Relaxed structures: Sr2TiSnO6

Biaxial strain was applied to Sr2TiSnO6 in the (100) plane. Positive strain is tensile. The atoms and the rest of the lattice relaxed, so that the only stress is the imposed one.

Sr2TiSnO6 (I4/m), relaxed in optB88-vdW (CP2K):
{"group": "I4/m", "cell": {"a": 5.651, "c": 8.134}, "sites": [["O", "4e", 0, 0, 0.2567], ["O", "8h", 0.2002, 0.2861, 0.5], ["Sn", "2a", 0, 0, 0], ["Sr", "4d", 0, 0.5, 0.25], ["Ti", "2b", 0, 0, 0.5]]}

Sr2TiSnO6 (I4/m), -1.5% biaxial strain in the (100) plane, relaxed in optB88-vdW (CP2K):
{"group": "C2/m", "cell": {"a": 7.969, "b": 8.01, "c": 5.567, "beta": 134.2}, "sites": [["O", "4g", 0, 0.2567, 0], ["O", "4i", 0.2023, 0.5, 0.9169], ["O", "4i", 0.2167, 0, 0.5143], ["Sn", "2a", 0, 0, 0], ["Sr", "4h", 0, 0.2508, 0.5], ["Ti", "2b", 0, 0.5, 0]]}

Sr2TiSnO6 (I4/m), -3% biaxial strain in the (100) plane, relaxed in PBEsol (VASP):
{"group": "C2/m", "cell": {"a": 7.861, "b": 7.789, "c": 5.417, "beta": 133.36}, "sites": [["O", "4g", 0, 0.2564, 0], ["O", "4i", 0.2036, 0.5, 0.9168], ["O", "4i", 0.218, 0, 0.5148], ["Sn", "2a", 0, 0, 0], ["Sr", "4h", 0, 0.2512, 0.5], ["Ti", "2b", 0, 0.5, 0]]}

Sr2TiSnO6 (I4/m), -3% biaxial strain in the (100) plane, relaxed in optB88-vdW (CP2K):
{"group": "C2/m", "cell": {"a": 7.949, "b": 7.888, "c": 5.482, "beta": 133.4}, "sites": [["O", "4g", 0, 0.2566, 0], ["O", "4i", 0.2046, 0.5, 0.9199], ["O", "4i", 0.2193, 0, 0.515], ["Sn", "2a", 0, 0, 0], ["Sr", "4h", 0, 0.2515, 0.5], ["Ti", "2b", 0, 0.5, 0]]}

Sr2TiSnO6 (I4/m), -4.5% biaxial strain in the (100) plane, relaxed in PBEsol (VASP):
{"group": "C2/m", "cell": {"a": 7.848, "b": 7.668, "c": 5.334, "beta": 132.52}, "sites": [["O", "4g", 0, 0.2564, 0], ["O", "4i", 0.2052, 0.5, 0.9185], ["O", "4i", 0.2204, 0, 0.5159], ["Sn", "2a", 0, 0, 0], ["Sr", "4h", 0, 0.2516, 0.5], ["Ti", "2b", 0, 0.5, 0]]}

Sr2TiSnO6 (I4/m), -4.5% biaxial strain in the (100) plane, relaxed in optB88-vdW (CP2K):
{"group": "C2/m", "cell": {"a": 7.932, "b": 7.766, "c": 5.398, "beta": 132.58}, "sites": [["O", "4g", 0, 0.2565, 0], ["O", "4i", 0.2064, 0.5, 0.9221], ["O", "4i", 0.222, 0, 0.5158], ["Sn", "2a", 0, 0, 0], ["Sr", "4h", 0, 0.252, 0.5], ["Ti", "2b", 0, 0.5, 0]]}

Sr2TiSnO6 (I4/m), -4.5% biaxial strain in the (100) plane, other dimensions held, relaxed in PBEsol (VASP):
{"group": "C2/m", "cell": {"a": 7.722, "b": 7.668, "c": 5.334, "beta": 133.68}, "sites": [["O", "4g", 0, 0.2563, 0], ["O", "4i", 0.2008, 0.5, 0.4905], ["O", "4i", 0.2147, 0, 0.9142], ["Sn", "2a", 0, 0, 0], ["Sr", "4h", 0, 0.2506, 0.5], ["Ti", "2b", 0, 0.5, 0]]}

Sr2TiSnO6 (I4/m), -4.5% biaxial strain in the (100) plane, other dimensions held, relaxed in optB88-vdW (CP2K):
{"group": "C2/m", "cell": {"a": 7.815, "b": 7.766, "c": 5.398, "beta": 133.68}, "sites": [["O", "4g", 0, 0.2563, 0], ["O", "4i", 0.2028, 0.5, 0.49], ["O", "4i", 0.2165, 0, 0.9181], ["Sn", "2a", 0, 0, 0], ["Sr", "4h", 0, 0.2509, 0.5], ["Ti", "2b", 0, 0.5, 0]]}
